EuOs4Pb12 (Im-3)

The starting structure is that of PrOs4Sb12 (Im-3), with Pr replaced by Eu, and Sb replaced by Pb.

VASP relaxed the atoms and the lattice in PBE+U, with PBE PAW potentials (Eu, Os, Pb_d), a 520 eV cutoff, Gaussian smearing of 0.1 eV, U = 6 eV on Eu f and 4×4×4 k-points along the computed cell's own vectors. The spins are collinear and spin–orbit coupling is left out, so no moment has an orbital part. An atom's moment is the part within a sphere round it, so the atoms' moments needn't add up to the cell's.

Computing times, on virtual CPUs of a shared server
Method | k-points | Work | Runs | Total CPU time
PBE+U (VASP) | 4×4×4 | 1 cell of 17 atoms, relaxed | 2 | 66 min
A total includes any relaxation, mostly from another method's geometry, and further runs for band edges, spin states, other properties or references, whose cells and meshes can differ.

A machine-learned potential finds that the relaxed structure, once disturbed, distorts and gains about 51 meV per atom or more. The PBE+U formation energy is against the pure elements, each relaxed by the same method, and has no fitted corrections. In a test on known compounds, such values lay typically 0.05 eV per atom from measured enthalpies, and over 0.18 in one case of ten.

The crystal is cubic, Im-3 (No. 204), with a = 9.951 Å. These and the sites are of the conventional cell, and the computed one has 17 atoms.

Element | Site | Position | Spin moment in PBE+U (μB)
Eu | 2a | 0, 0, 0 | 6.77
Os | 8c | 1/4, 1/4, 1/4 | −0.02
Pb | 24g | 0, 0.3283, 0.1675 | 0.00

Property | Method and value
Net spin moment of the 17-atom cell | PBE+U gives 7.14 μB
Formation energy | PBE+U gives 0.464 eV/atom
Volume | PBE+U gives 28.98 Å³ per atom

In PBE+U the state given has parallel spins, and no gap or one of under 0.1 eV. Its spins started with sizes of 7 μB on Eu. The crystal was relaxed from a start with parallel spins. No other order was tried, so the true one is left open. The relaxation kept the symmetry of the atoms and their starting spins. Any distortions of under 0.02 Å were then averaged out.

As the formation energy is positive, the crystal is unstable against its elements in this method.